Computed properties of CoPtGeSi (Pmm2)

CoPtGeSi was derived from CoNiGeSi (Pmm2; itself made from NiSi by substitution) by replacing Ni by Pt.

Structure relaxed by PBE in the program VASP. Also run on that structure: MS2 (VASP). Relaxed separately: the machine-learned potential PET-OMat-S.

Computing times, on virtual CPUs of a shared server
Method | k-points | One run
PBE (VASP) | 13×12×8 | 5.3 min on 1 CPU
MS2 (VASP) | 13×12×8 | 5.2 min on 4 CPUs
PET-OMat-S | n/a | under 1 s on 1 CPU
One run is the wall time to compute the 4-atom cell from scratch, at fixed geometry with those k-points, plus any analysis of its bands, orbitals and charges, which differs between methods.

The relaxed crystal lies within 0.1 Å of the higher symmetry P4mm. In a test of crystals so near a higher symmetry, about one in twenty had stopped over 1 meV per atom short of its minimum. Relaxed with PBE (Quantum ESPRESSO) in place of PBE (VASP), this cell has proportions that differ by 3%, so its geometry is uncertain. The density of states is a broadened average over interpolated bands, and can be 20% or more from the value at the Fermi level itself. The Fermi velocity is from interpolated bands, which at times puts it 10 to 20% too low. The spins were started parallel, and another order may lie lower.

The crystal is orthorhombic (Pmm2). Its primitive cell in fractional coordinates:
a, b, c = 3.38, 3.292, 5.012 Å; α, β, γ = 90°, 90°, 90°
Si 0.5 0.5 0.8283
Co 0 0 0.681
Pt 0.5 0.5 0.3426
Ge 0 0 0.1482

Property | PBE | PET-OMat-S | MS2
Formation energy (eV/atom) | −0.295 | −0.303 | n/a
Spin moment per atom (μB) | 0.06 | n/a | 0.15
Volume per atom (Å³) | 13.94 | 13.90 | n/a
Bulk modulus (GPa) | n/a | 174 | n/a
Density of states at E_F (states/eV per atom) | 0.58 | n/a | 0.24
Mean Fermi velocity (10⁵ m/s) | 3.0 | n/a | 5.1

It has no band gap in PBE, and the states at the Fermi level are mainly Co d. In Quantum ESPRESSO, PBE gives a spin moment per atom of 0.00 μB.

At 0 K, PET-OMat-S finds it unstable, with imaginary vibration in a supercell of 32 atoms (down to 48i cm⁻¹).